Relaxed structures: Sn2Ge5Si

Biaxial strain was applied to Sn2Ge5Si in the (0001) plane. Positive strain is tensile. The atoms and the rest of the lattice relaxed, so that the only stress is the imposed one.

Sn2Ge5Si (P3m1), -0.8% biaxial strain in the (0001) plane, relaxed in PBEsol (GPAW):
{"group": "P3m1", "cell": {"a": 4.108, "c": 13.677}, "sites": [["Ge", "1b", "1/3", "2/3", 0.2156], ["Ge", "1b", "1/3", "2/3", 0.5397], ["Ge", "1b", "1/3", "2/3", 0.72], ["Ge", "1c", "2/3", "1/3", 0.2728], ["Ge", "1c", "2/3", "1/3", 0.7768], ["Si", "1b", "1/3", "2/3", 0.0386], ["Sn", "1c", "2/3", "1/3", 0.466], ["Sn", "1c", "2/3", "1/3", 0.9705]]}

Sn2Ge5Si (P3m1), -1.6% biaxial strain in the (0001) plane, relaxed in PBEsol (GPAW):
{"group": "P3m1", "cell": {"a": 4.075, "c": 13.721}, "sites": [["Ge", "1b", "1/3", "2/3", 0.2153], ["Ge", "1b", "1/3", "2/3", 0.5401], ["Ge", "1b", "1/3", "2/3", 0.7195], ["Ge", "1c", "2/3", "1/3", 0.2733], ["Ge", "1c", "2/3", "1/3", 0.7772], ["Si", "1b", "1/3", "2/3", 0.0391], ["Sn", "1c", "2/3", "1/3", 0.4657], ["Sn", "1c", "2/3", "1/3", 0.9699]]}

Sn2Ge5Si (P3m1), -2.4% biaxial strain in the (0001) plane, relaxed in PBEsol (GPAW):
{"group": "P3m1", "cell": {"a": 4.042, "c": 13.784}, "sites": [["Ge", "1b", "1/3", "2/3", 0.2146], ["Ge", "1b", "1/3", "2/3", 0.5409], ["Ge", "1b", "1/3", "2/3", 0.7194], ["Ge", "1c", "2/3", "1/3", 0.2736], ["Ge", "1c", "2/3", "1/3", 0.7778], ["Si", "1b", "1/3", "2/3", 0.0395], ["Sn", "1c", "2/3", "1/3", 0.4649], ["Sn", "1c", "2/3", "1/3", 0.9694]]}

Sn2Ge5Si (P3m1), -2.4% biaxial strain in the (0001) plane, other dimensions held, relaxed in PBEsol (GPAW):
{"group": "P3m1", "cell": {"a": 4.042, "c": 13.637}, "sites": [["Ge", "1b", "1/3", "2/3", 0.2153], ["Ge", "1b", "1/3", "2/3", 0.5404], ["Ge", "1b", "1/3", "2/3", 0.7196], ["Ge", "1c", "2/3", "1/3", 0.2734], ["Ge", "1c", "2/3", "1/3", 0.7772], ["Si", "1b", "1/3", "2/3", 0.0392], ["Sn", "1c", "2/3", "1/3", 0.4654], ["Sn", "1c", "2/3", "1/3", 0.9696]]}
